Relaxed structures: WCoGe

In WCoGe, the spins of the Co atoms were started parallel, alternating in sign from one plane of Co to the next, or absent. Indices refer to the conventional cell of the ordered crystal (P-62m). The atoms, the lattice and the sizes of the moments relaxed in each state.

WCoGe (P-62m), spins ferromagnetic, relaxed in PBE (VASP):
{"group": "P-62m", "cell": {"a": 6.049, "c": 3.865}, "sites": [["Co", "3g", 0, 0.244, 0.5], ["Ge", "1a", 0, 0, 0], ["Ge", "2d", "1/3", "2/3", 0.5], ["W", "3f", 0, 0.5731, 0]]}

WCoGe (P-62m), spins alternating (0001) planes, relaxed in PBE (VASP):
{"group": "P-62m", "cell": {"a": 6.117, "c": 3.768}, "sites": [["Co", "3g", 0, 0.2504, 0.5], ["Ge", "1a", 0, 0, 0], ["Ge", "2d", "1/3", "2/3", 0.5], ["W", "3f", 0, 0.5802, 0]]}

WCoGe (P-62m), no spin, relaxed in PBE (VASP):
{"group": "P-62m", "cell": {"a": 6.116, "c": 3.769}, "sites": [["Co", "3g", 0, 0.2504, 0.5], ["Ge", "1a", 0, 0, 0], ["Ge", "2d", "1/3", "2/3", 0.5], ["W", "3f", 0, 0.5801, 0]]}
